Relaxed structures: Cs2LiBiCl6

In Cs2LiBiCl6 at 4 GPa, every Bi atom was replaced by Sc, Ga, Y or Sb. Each began in the structure of Cs2LiBiCl6, and the atoms and the lattice relaxed at 4 GPa within its symmetry.

Cs2LiBiCl6 (Fm-3m), at 4 GPa, relaxed in PBEsol (GPAW):
{"group": "Fm-3m", "cell": {"a": 10.068}, "sites": [["Bi", "4a", 0, 0, 0], ["Cl", "24e", 0, 0, 0.2616], ["Cs", "8c", 0.25, 0.25, 0.25], ["Li", "4b", 0, 0, 0.5]]}

Cs2LiScCl6 (Fm-3m), at 4 GPa, relaxed in PBEsol (GPAW):
{"group": "Fm-3m", "cell": {"a": 9.763}, "sites": [["Cl", "24e", 0, 0, 0.2494], ["Cs", "8c", 0.25, 0.25, 0.25], ["Li", "4b", 0, 0, 0.5], ["Sc", "4a", 0, 0, 0]]}

Cs2LiGaCl6 (Fm-3m), at 4 GPa, relaxed in PBEsol (GPAW):
{"group": "Fm-3m", "cell": {"a": 9.657}, "sites": [["Cl", "24e", 0, 0, 0.2438], ["Cs", "8c", 0.25, 0.25, 0.25], ["Ga", "4a", 0, 0, 0], ["Li", "4b", 0, 0, 0.5]]}

Cs2LiYCl6 (Fm-3m), at 4 GPa, relaxed in PBEsol (GPAW):
{"group": "Fm-3m", "cell": {"a": 9.949}, "sites": [["Cl", "24e", 0, 0, 0.2569], ["Cs", "8c", 0.25, 0.25, 0.25], ["Li", "4b", 0, 0, 0.5], ["Y", "4a", 0, 0, 0]]}

Cs2LiSbCl6 (Fm-3m), at 4 GPa, relaxed in PBEsol (GPAW):
{"group": "Fm-3m", "cell": {"a": 9.983}, "sites": [["Cl", "24e", 0, 0, 0.2585], ["Cs", "8c", 0.25, 0.25, 0.25], ["Li", "4b", 0, 0, 0.5], ["Sb", "4a", 0, 0, 0]]}
